Relaxed structures: CdSe

A uniaxial stress strained CdSe along [111]. Positive strain is tensile. The atoms and the rest of the lattice relaxed, so that the only stress is the imposed one.

CdSe (F-43m), -3% uniaxial strain along [111], relaxed in r2SCAN (VASP):
{"group": "R3m", "cell": {"a": 4.381, "c": 10.313}, "sites": [["Cd", "3a", 0, 0, 0.003], ["Se", "3a", 0, 0, 0.747]]}

CdSe (F-43m), -3% uniaxial strain along [111], relaxed in PBEsol (Quantum ESPRESSO):
{"group": "R3m", "cell": {"a": 4.348, "c": 10.232}, "sites": [["Cd", "3a", 0, 0, 0.003], ["Se", "3a", 0, 0, 0.747]]}

CdSe (F-43m), -1.5% uniaxial strain along [111], relaxed in r2SCAN (VASP):
{"group": "R3m", "cell": {"a": 4.361, "c": 10.473}, "sites": [["Cd", "3a", 0, 0, 0.0014], ["Se", "3a", 0, 0, 0.7486]]}

CdSe (F-43m), -1.5% uniaxial strain along [111], relaxed in PBEsol (Quantum ESPRESSO):
{"group": "R3m", "cell": {"a": 4.327, "c": 10.39}, "sites": [["Cd", "3a", 0, 0, 0.0015], ["Se", "3a", 0, 0, 0.7485]]}

CdSe (F-43m), +1.5% uniaxial strain along [111], relaxed in r2SCAN (VASP):
{"group": "R3m", "cell": {"a": 4.32, "c": 10.792}, "sites": [["Cd", "3a", 0, 0, 0.0013], ["Se", "3a", 0, 0, 0.2487]]}

CdSe (F-43m), +3% uniaxial strain along [111], relaxed in r2SCAN (VASP):
{"group": "R3m", "cell": {"a": 4.301, "c": 10.951}, "sites": [["Cd", "3a", 0, 0, 0.9975], ["Se", "3a", 0, 0, 0.7525]]}

CdSe (F-43m), +3% uniaxial strain along [111], relaxed in PBEsol (Quantum ESPRESSO):
{"group": "R3m", "cell": {"a": 4.267, "c": 10.865}, "sites": [["Cd", "3a", 0, 0, 0.9975], ["Se", "3a", 0, 0, 0.7525]]}

CdSe (F-43m), +3% uniaxial strain along [111], other dimensions held, relaxed in r2SCAN (VASP):
{"group": "R3m", "cell": {"a": 4.341, "c": 10.951}, "sites": [["Cd", "3a", 0, 0, 0.0018], ["Se", "3a", 0, 0, 0.2482]]}

CdSe (F-43m), +3% uniaxial strain along [111], other dimensions held, relaxed in PBEsol (Quantum ESPRESSO):
{"group": "R3m", "cell": {"a": 4.306, "c": 10.865}, "sites": [["Cd", "3a", 0, 0, 0.9981], ["Se", "3a", 0, 0, 0.7519]]}
